Relaxed structures: MoPdNi2Ge2

Shear strain was applied to MoPdNi2Ge2 between [110] and [001]. The strain is the decrease of the right angle between them, in hundredths of a radian. Only the atoms relaxed in the strained cells.

MoPdNi2Ge2 (P4mm), relaxed in PBEsol (GPAW):
{"group": "P4mm", "cell": {"a": 3.588, "c": 6.237}, "sites": [["Ge", "1a", 0, 0, 0.7487], ["Ge", "1b", 0.5, 0.5, 0.25], ["Mo", "1b", 0.5, 0.5, 0.6544], ["Ni", "2c", 0, 0.5, 0.9973], ["Pd", "1a", 0, 0, 0.3524]]}

MoPdNi2Ge2 (P4mm), +1.8% shear strain between [110] and [001], relaxed in r2SCAN (VASP):
{"group": "Cm", "cell": {"a": 5.104, "b": 5.104, "c": 6.246, "beta": 91.03}, "sites": [["Ge", "2a", 0.0025, 0.5, 0.2489], ["Ge", "2a", 0.4977, 0.5, 0.7496], ["Mo", "2a", 0.4968, 0, 0.6554], ["Ni", "4b", 0.2501, 0.2508, 0.997], ["Pd", "2a", 0.0027, 0, 0.3521]]}

MoPdNi2Ge2 (P4mm), +1.8% shear strain between [110] and [001], relaxed in PBEsol (GPAW):
{"group": "Cm", "cell": {"a": 5.075, "b": 5.075, "c": 6.237, "beta": 91.03}, "sites": [["Ge", "2a", 0.0026, 0.5, 0.2501], ["Ge", "2a", 0.4977, 0.5, 0.7487], ["Mo", "2a", 0.4966, 0, 0.6544], ["Ni", "4b", 0.2501, 0.2509, 0.9973], ["Pd", "2a", 0.0029, 0, 0.3523]]}

MoPdNi2Ge2 (P4mm), +3.6% shear strain between [110] and [001], relaxed in r2SCAN (VASP):
{"group": "Cm", "cell": {"a": 5.104, "b": 5.104, "c": 6.247, "beta": 92.06}, "sites": [["Ge", "2a", 0.0045, 0, 0.2506], ["Ge", "2a", 0.4951, 0, 0.7509], ["Mo", "2a", 0.0064, 0.5, 0.3446], ["Ni", "4b", 0.2497, 0.2483, 0.0029], ["Pd", "2a", 0.4946, 0.5, 0.6481]]}

MoPdNi2Ge2 (P4mm), +3.6% shear strain between [110] and [001], relaxed in PBEsol (GPAW):
{"group": "Cm", "cell": {"a": 5.076, "b": 5.075, "c": 6.238, "beta": 92.06}, "sites": [["Ge", "2a", 0.0046, 0, 0.2515], ["Ge", "2a", 0.4949, 0, 0.7497], ["Mo", "2a", 0.0068, 0.5, 0.3455], ["Ni", "4b", 0.2498, 0.2483, 0.0027], ["Pd", "2a", 0.4941, 0.5, 0.6479]]}

MoPdNi2Ge2 (P4mm), +5.4% shear strain between [110] and [001], relaxed in r2SCAN (VASP):
{"group": "Cm", "cell": {"a": 5.105, "b": 5.104, "c": 6.248, "beta": 93.09}, "sites": [["Ge", "2a", 0.0066, 0, 0.2509], ["Ge", "2a", 0.4928, 0, 0.7505], ["Mo", "2a", 0.0095, 0.5, 0.3444], ["Ni", "4b", 0.2496, 0.2474, 0.0029], ["Pd", "2a", 0.4919, 0.5, 0.6485]]}

MoPdNi2Ge2 (P4mm), +5.4% shear strain between [110] and [001], relaxed in PBEsol (GPAW):
{"group": "Cm", "cell": {"a": 5.077, "b": 5.075, "c": 6.239, "beta": 93.09}, "sites": [["Ge", "2a", 0.0071, 0, 0.2519], ["Ge", "2a", 0.4922, 0, 0.7492], ["Mo", "2a", 0.0102, 0.5, 0.3453], ["Ni", "4b", 0.2497, 0.2475, 0.0026], ["Pd", "2a", 0.4911, 0.5, 0.6484]]}
